Crystal record: Hf2Ta2CN (Cmmm)

Hf2Ta2CN was derived from Hf2Zr2CN (Cmmm; itself made from Hf2N by substitution) by replacing Zr by Ta.

r2SCAN: meta-GGA DFT, gave the structure
HSE06: hybrid DFT, relaxed for itself

Computing times, on virtual CPUs of a shared AMD EPYC server
Method | k-points | One run
r2SCAN | 8×8×12 | 84 s on 1 CPU
r2SCAN+SOC | 8×8×12 | 1.7 min on 2 CPUs
HSE06 | 7×7×10 | 50 s on 6 CPUs
One run is the wall time to compute the 6-atom cell from scratch, at fixed geometry with those k-points, plus any analysis of its bands, orbitals and charges, which differs between methods.

The formation energy's elemental references include diamond-cubic C. The plasma energy is the unscreened one, from the bands' slopes on the Fermi surface, which was sampled on a fine grid of its own, and not on the k-mesh. It is not the plasmon's energy, which is shifted by transitions between bands. Among metals that have been measured, Drude fits to optical data mostly come within 10% of such values for simple and noble metals. They are up to about 40% lower for transition metals and their compounds, and lower still for strongly correlated ones. The mean over directions is a root mean square. Spin-orbit coupling can matter with Hf and Ta: in tests on metals with 5d elements, it lowered the plasma energy by 5% typically and 17% at most. The product ρλ of resistivity and mean free path follows from the Fermi surface alone, which was sampled on a fine grid of its own, and not on the k-mesh. It assumes one mean free path λ for all electrons, and gives neither ρ nor λ by itself. The smaller it is, the less resistivity a thin film's or wire's surfaces add. As a guide to real films it is rough: among metals that have been measured, fits to resistivity against thickness match it for some, and are larger for most, at times tenfold. The mean over directions is a harmonic one. Spin-orbit coupling can matter with Hf and Ta: in tests on W and Pt, it raised ρλ by 10 to 25%. HSE06 tends to make a metal's bands too wide and its moments too large, so a GGA is often nearer to measurement.

The crystal is orthorhombic (Cmmm). Its primitive cell in extended XYZ format, in Å:
6
Lattice="3.8311 -3.5876 0 3.8311 3.5876 0 0 0 3.2101" pbc="T T T"
C 0 0 0
N 3.831 0 1.605
Ta 3.831 -1.458 0
Ta 3.831 1.458 0
Hf 6.062 0 1.605
Hf 1.6 0 1.605

Property | r2SCAN | HSE06
Formation energy (eV/atom) | −0.875 | −0.851
Volume per atom (Å³) | 14.71 | 14.68
Drude plasma energy (mean over directions), in eV | 4.40 | n/a
Resistivity times mean free path, ρλ (mean over directions), in 10⁻¹⁶ Ω m² | 13.8 | n/a

It has no band gap in r2SCAN, and the states at the Fermi level are mainly Ta d and Hf d. It has none in HSE06 either.

At 0 K, PBEsol in a DFT program finds it unstable, with imaginary vibration at the zone centre (down to 32i cm⁻¹).